Relaxed structures: Pb2HfTiO6

In Pb2HfTiO6, every Hf atom was replaced by Zr or Sn. Each began in the structure of Pb2HfTiO6, and the atoms and the lattice relaxed within its symmetry.

Pb2HfTiO6 (R3m), relaxed in WC (SIESTA):
{"group": "R3m", "cell": {"a": 5.688, "c": 14.024}, "sites": [["Hf", "3a", 0, 0, 0.0106], ["O", "9b", 0.0016, 0.5008, 0.2485], ["O", "9b", 0.1746, 0.3492, 0.086], ["Pb", "3a", 0, 0, 0.2721], ["Pb", "3a", 0, 0, 0.7703], ["Ti", "3a", 0, 0, 0.511]]}

Pb2ZrTiO6 (R3m), relaxed in WC (SIESTA):
{"group": "R3m", "cell": {"a": 5.711, "c": 14.123}, "sites": [["O", "9b", 0.0186, 0.5093, 0.2481], ["O", "9b", 0.1675, 0.3349, 0.0865], ["Pb", "3a", 0, 0, 0.2268], ["Pb", "3a", 0, 0, 0.7253], ["Ti", "3a", 0, 0, 0.4881], ["Zr", "3a", 0, 0, 0.9882]]}

Pb2SnTiO6 (R3m), relaxed in WC (SIESTA):
{"group": "R3m", "cell": {"a": 5.692, "c": 14.008}, "sites": [["O", "9b", 0.0019, 0.5009, 0.2487], ["O", "9b", 0.1767, 0.3533, 0.0857], ["Pb", "3a", 0, 0, 0.2739], ["Pb", "3a", 0, 0, 0.77], ["Sn", "3a", 0, 0, 0.0096], ["Ti", "3a", 0, 0, 0.511]]}
